Relaxed structures: NiAl3

In NiAl3, one Al atom in 24 (next to 10 Al and 2 Ni) was replaced by Si, Ge or Cd. All runs used one cell of 32 atoms, in which the atoms and the lattice relaxed.

NiAl3 (Cmmm), relaxed in PBEsol:
{"group": "Cmmm", "cell": {"a": 5.205, "b": 7.538, "c": 2.832}, "sites": [["Al", "2d", 0, 0, 0.5], ["Al", "4e", 0.25, 0.25, 0], ["Ni", "2c", 0, 0.5, 0.5]]}

Si substituting for Al (next to 10 Al and 2 Ni) in NiAl3 (Cmmm), 1 in 24, relaxed in PBEsol:
{"group": "Fmmm", "cell": {"a": 10.396, "b": 11.318, "c": 15.014}, "sites": [["Al", "4a", 0, 0, 0], ["Al", "8d", 0.25, 0, 0.25], ["Al", "8f", 0.25, 0.25, 0.25], ["Al", "8h", 0, 0.2494, 0], ["Al", "32p", 0.1247, 0.124, 0.3764], ["Al", "32p", 0.1249, 0.1253, 0.1256], ["Ni", "8c", 0, 0.25, 0.25], ["Ni", "8e", 0.25, 0.25, 0], ["Ni", "8g", 0.2484, 0, 0.5], ["Ni", "8i", 0, 0, 0.2516], ["Si", "4b", 0, 0, 0.5]]}

Ge substituting for Al (next to 10 Al and 2 Ni) in NiAl3 (Cmmm), 1 in 24, relaxed in PBEsol:
{"group": "Fmmm", "cell": {"a": 10.419, "b": 11.367, "c": 15.038}, "sites": [["Al", "4a", 0, 0, 0], ["Al", "8d", 0.25, 0, 0.25], ["Al", "8f", 0.25, 0.25, 0.25], ["Al", "8h", 0, 0.2476, 0], ["Al", "32p", 0.1247, 0.1247, 0.1259], ["Al", "32p", 0.1253, 0.1257, 0.3751], ["Ge", "4b", 0, 0, 0.5], ["Ni", "8c", 0, 0.25, 0.25], ["Ni", "8e", 0.25, 0.25, 0], ["Ni", "8g", 0.2437, 0, 0], ["Ni", "8i", 0, 0, 0.2523]]}

Cd substituting for Al (next to 10 Al and 2 Ni) in NiAl3 (Cmmm), 1 in 24, relaxed in PBEsol:
{"group": "Fmmm", "cell": {"a": 10.436, "b": 11.446, "c": 15.081}, "sites": [["Al", "4a", 0, 0, 0], ["Al", "8d", 0.25, 0, 0.25], ["Al", "8f", 0.25, 0.25, 0.25], ["Al", "8h", 0, 0.2463, 0], ["Al", "32p", 0.1247, 0.1242, 0.1252], ["Al", "32p", 0.126, 0.1277, 0.3731], ["Cd", "4b", 0, 0, 0.5], ["Ni", "8c", 0, 0.25, 0.25], ["Ni", "8e", 0.25, 0.25, 0], ["Ni", "8g", 0.2387, 0, 0], ["Ni", "8i", 0, 0, 0.2505]]}
